Relaxed structures: VReS4

Biaxial strain was applied to VReS4 in the (0001) plane. Positive strain is tensile. The atoms and the rest of the lattice relaxed, so that the only stress is the imposed one.

VReS4 (P-6m2), -1.5% biaxial strain in the (0001) plane, relaxed in PBE+D3(BJ) (VASP):
{"group": "P-6m2", "cell": {"a": 3.086, "c": 11.484}, "sites": [["Re", "1d", "1/3", "2/3", 0.5], ["S", "2h", "1/3", "2/3", 0.1292], ["S", "2i", "2/3", "1/3", 0.3606], ["V", "1e", "2/3", "1/3", 0]]}

VReS4 (P-6m2), +1.5% biaxial strain in the (0001) plane, relaxed in PBE+D3(BJ) (VASP):
{"group": "P-6m2", "cell": {"a": 3.18, "c": 11.376}, "sites": [["Re", "1d", "1/3", "2/3", 0.5], ["S", "2h", "1/3", "2/3", 0.128], ["S", "2i", "2/3", "1/3", 0.3655], ["V", "1e", "2/3", "1/3", 0]]}

VReS4 (P-6m2), +3% biaxial strain in the (0001) plane, relaxed in PBE+D3(BJ) (VASP):
{"group": "P-6m2", "cell": {"a": 3.227, "c": 11.349}, "sites": [["Re", "1d", "1/3", "2/3", 0.5], ["S", "2h", "1/3", "2/3", 0.1272], ["S", "2i", "2/3", "1/3", 0.3678], ["V", "1e", "2/3", "1/3", 0]]}

VReS4 (P-6m2), +3% biaxial strain in the (0001) plane, other dimensions held, relaxed in PBE+D3(BJ) (VASP):
{"group": "P-6m2", "cell": {"a": 3.227, "c": 11.419}, "sites": [["Re", "1d", "1/3", "2/3", 0.5], ["S", "2h", "1/3", "2/3", 0.1265], ["S", "2i", "2/3", "1/3", 0.3686], ["V", "1e", "2/3", "1/3", 0]]}
